Crystal record: HgBi2F8 (C2/m)

This crystal was built from ZnBi2F8 (C2/m) by replacing Zn by Hg.

Structure relaxed by HSE06 in our DFT code. Also run on that structure: G0W0@HSE06 (VASP). Relaxed separately: r2SCAN (our DFT code).

Computing times, on virtual CPUs of a shared Intel Xeon server
Method | k-points | One run
HSE06 (our DFT code) | 3×3×4 | 2.1 min on 1 CPU
r2SCAN (our DFT code) | 5×5×6 | 2.3 min on 1 CPU
r2SCAN+rVV10 (our DFT code) | 5×5×6 | 89 s on 1 CPU
MGGAC (VASP) | 5×5×6 | not given
B1WC (VASP) | 3×3×4 | not given
G0W0@HSE06 (VASP) | 2×2×3 | not given
evGW0@PBEsol (VASP) | 2×2×3 | not given
G0W0+BSE (VASP) | 4×4×5 | not given
One run is the wall time to compute the 11-atom cell from scratch, at fixed geometry with those k-points, plus any analysis of its bands, orbitals and charges, which differs between methods. Semilocal runs correct the energies, forces and stresses of HSE06 (our DFT code) for a coarse k-mesh, and a single run's time leaves them out. The time of a method with +BSE in its name includes its semilocal bands and screening, but not the run whose gap it borrows.

The G0W0@HSE06 k-mesh misses a band edge, which was reached by a step of 0.14 eV along the r2SCAN bands. Spin-orbit coupling is left out of the properties listed below, though the crystal holds Bi and Hg. The HSE06 k-mesh is coarse, which can put its gap about 0.05 eV off.

The crystal is monoclinic (C2/m). Its primitive cell in JSON:
{"lattice_angstrom": [[5.3408, -3.7412, -0.0223], [5.3408, 3.7412, -0.0223], [-1.7279, 0.0, 4.5705]], "species": ["F", "F", "F", "F", "F", "F", "F", "F", "Hg", "Bi", "Bi"], "fractional": [[0.1458, 0.1458, 0.7337], [0.8542, 0.8542, 0.2663], [0.4145, 0.4145, 0.138], [0.5855, 0.5855, 0.862], [0.9588, 0.3573, 0.256], [0.0412, 0.6427, 0.744], [0.6427, 0.0412, 0.744], [0.3573, 0.9588, 0.256], [0.0, 0.0, 0.0], [0.327, 0.327, 0.664], [0.673, 0.673, 0.336]]}

At 0 K, HSE06 finds no imaginary vibration at the zone centre, though the machine-learned potential SevenNet-l3i5 finds a vibration that is very soft or unstable.

Method | Band gap (eV) | Formation energy (eV/atom) | Volume per atom (Å³) | Harmonic-mean electron mass (m_e)
HSE06 | 4.80 | −2.169 | 16.58 | n/a
G0W0@HSE06 | 6.23 | n/a | n/a | n/a
r2SCAN | 3.72 | −2.293 | 15.52 | 1.617

In HSE06 the gap is indirect. The self-consistent evGW0@PBEsol in the program VASP gives a band gap of 5.76 eV. Excitons were added by the Bethe-Salpeter equation (G0W0+BSE, in VASP), on r2SCAN bands moved rigidly to the gap of G0W0@HSE06. In tests, such excitons' binding energies lay 10 to 90% above those of published calculations. The ions are held still. In a polar crystal their screening weakens the real binding, at times severalfold if it is well under 1 eV. The equation's k-mesh and limited bands can put its refractive index 5% off, or 10% near the absorption edge. Too narrow a borrowed gap puts the excitons too low by as much, and an index too high. In G0W0+BSE, the lowest direct exciton's binding energy is 1.77 eV and the mean refractive index at 589 nm is 1.72. The binding energy counts from the smallest direct gap, and that exciton is dark or weak.